Computed properties of Hf2ZrTiS8 (P2/m)

The starting structure is that of HfS2 (P-3m1), with 1/4 of the Hf replaced by Ti and 1/4 of the Hf replaced by Zr in one ordered arrangement.

Method
We optimised the atoms and lattice with plane-wave PBE+D3(BJ) in VASP, keeping the symmetry. We then ran GLLB-SC (GPAW) on the result. For comparison we relaxed it with the machine-learned potential SevenNet-0+D3(BJ).

Computing times, on virtual CPUs of a shared server
Method | k-points | One run
PBE+D3(BJ) (VASP) | 5×8×3 | not given
GLLB-SC (GPAW) | 5×8×3 | 4.9 min on 2 CPUs
SevenNet-0+D3(BJ) | n/a | under 1 s on 1 CPU
One run is the wall time to compute the 12-atom cell from scratch, at fixed geometry with those k-points, plus any analysis of its bands, orbitals and charges, which differs between methods.

The formation energy's elemental references include the S8 molecule.

Structure
The crystal is monoclinic, P2/m (No. 10), with a = 6.155 Å, b = 3.556 Å, c = 11.376 Å, β = 90.1°. Its sites are S 2n (0.169, 1/2, 0.3693), 2n (0.844, 1/2, 0.1225), 2m (0.336, 0, 0.6305), 2m (0.323, 0, 0.1254); Ti 1a (0, 0, 0); Zr 1c (0, 0, 1/2); Hf 1e (1/2, 1/2, 0), 1h (1/2, 1/2, 1/2).

Properties
Property | Method and value
Band gap (eV) | PBE+D3(BJ) gives 0.33, GLLB-SC gives 1.02
Formation energy (eV/atom) | PBE+D3(BJ) gives −1.599, SevenNet-0+D3(BJ) gives −1.584
Volume per atom (Å³) | PBE+D3(BJ) gives 20.75, SevenNet-0+D3(BJ) gives 20.65
Bulk modulus (GPa) | SevenNet-0+D3(BJ) gives 45
Harmonic-mean hole mass (m_e) | PBE+D3(BJ) gives 0.56, GLLB-SC gives 0.64

In PBE+D3(BJ) the gap is direct; the valence edge is mainly S p; the conduction edge is mainly Ti d.

Stability
At 0 K, SevenNet-0+D3(BJ) finds no imaginary vibration in a supercell of 48 atoms.